Relaxed structures: AlB2N3

Hydrostatic pressure was applied to AlB2N3. The atoms and the lattice relaxed at each pressure.

AlB2N3 (P-6m2), unstable to distortion according to a learned potential, relaxed in PBE+D3(BJ) (GPAW) (doubtful):
{"group": "P-6m2", "cell": {"a": 2.696, "c": 20.084}, "sites": [["Al", "2g", 0, 0, 0.1784], ["B", "1a", 0, 0, 0], ["B", "1b", 0, 0, 0.5], ["B", "2g", 0, 0, 0.3383], ["N", "1c", "1/3", "2/3", 0], ["N", "1f", "2/3", "1/3", 0.5], ["N", "2h", "1/3", "2/3", 0.3383], ["N", "2i", "2/3", "1/3", 0.1484]]}

AlB2N3 (P-6m2), at 2 GPa, relaxed in PBE+D3(BJ) (GPAW) (doubtful):
{"group": "P-6m2", "cell": {"a": 2.683, "c": 18.947}, "sites": [["Al", "2g", 0, 0, 0.1831], ["B", "1a", 0, 0, 0], ["B", "1b", 0, 0, 0.5], ["B", "2g", 0, 0, 0.3409], ["N", "1c", "1/3", "2/3", 0], ["N", "1f", "2/3", "1/3", 0.5], ["N", "2h", "1/3", "2/3", 0.3405], ["N", "2i", "2/3", "1/3", 0.1495]]}

AlB2N3 (P-6m2), at 4 GPa, relaxed in PBE+D3(BJ) (GPAW) (doubtful):
{"group": "P-6m2", "cell": {"a": 2.675, "c": 18.384}, "sites": [["Al", "2g", 0, 0, 0.1841], ["B", "1a", 0, 0, 0], ["B", "1b", 0, 0, 0.5], ["B", "2g", 0, 0, 0.3414], ["N", "1c", "1/3", "2/3", 0], ["N", "1f", "2/3", "1/3", 0.5], ["N", "2h", "1/3", "2/3", 0.3409], ["N", "2i", "2/3", "1/3", 0.1487]]}

AlB2N3 (P-6m2), at 6 GPa, relaxed in PBE+D3(BJ) (GPAW) (doubtful):
{"group": "P-6m2", "cell": {"a": 2.665, "c": 17.887}, "sites": [["Al", "2g", 0, 0, 0.1865], ["B", "1a", 0, 0, 0], ["B", "1b", 0, 0, 0.5], ["B", "2g", 0, 0, 0.3426], ["N", "1c", "1/3", "2/3", 0], ["N", "1f", "2/3", "1/3", 0.5], ["N", "2h", "1/3", "2/3", 0.3416], ["N", "2i", "2/3", "1/3", 0.1487]]}
